In2GaFeSe6 (P-6m2)

In2GaFeSe6 was derived from In2GaAlS6 (P-6m2; itself made from InGaO3 by substitution) by replacing Al by Fe, then replacing S by Se.

PBEsol: plane-wave DFT (VASP), gave the structure
PET-OMat-S: machine-learned potential, relaxed for itself

Computing times, on virtual CPUs of a shared server
Method | k-points | Work | Runs | Total CPU time
PBEsol (VASP) | 9×9×2 or 10×10×2 | 4 cells of 10 atoms, relaxed | 33 | 3.3 h
PET-OMat-S | n/a | 4 cells of 10 atoms, relaxed, some with phonons and elastic constants | 67 | 0.3 min
This crystal was computed as one of a series. A total includes any relaxation, mostly from another method's geometry, and further runs for band edges, spin states, other properties or references, whose cells and meshes can differ.

A machine-learned potential finds that this structure, once disturbed, distorts and gains at least 52 meV per atom. The density of states is a broadened average over interpolated bands, and can be 20% or more from the value at the Fermi level itself. The spins were started parallel, and another order may lie lower. A review of the runs doubts the density of states, as the average over energy may be far from the value at the Fermi level itself, and can even change the other way.

The crystal is hexagonal (P-6m2). Its primitive cell in POSCAR format:
In2GaFeSe6
1.0
4.1146 0 0
-2.0573 3.5633 0
0 0 15.956
Fe Se Ga In
1 6 1 2
Direct
0.3333 0.6667 0
0.3333 0.6667 0.1501
0.6667 0.3333 0.669
0.6667 0.3333 0.331
0.3333 0.6667 0.8499
0 0 0
0 0 0.5
0.6667 0.3333 0.5
0 0 0.242
0 0 0.758

Property | PBEsol | PET-OMat-S
Formation energy (eV/atom) | −0.305 | −0.308
Spin moment per atom (μB) | 0.29 | n/a
Volume per atom (Å³) | 23.39 | 24.91
Bulk modulus (GPa) | n/a | 48
Density of states at E_F (states/eV per atom) | 0.47 | n/a

It has no band gap in PBEsol, and the states at the Fermi level are mainly Fe d and Se p. Local-orbital LDA in the program CP2K has no result, as it failed a test of convergence.

At 0 K, PET-OMat-S finds it unstable, with imaginary vibration at the zone centre (down to 128i cm⁻¹).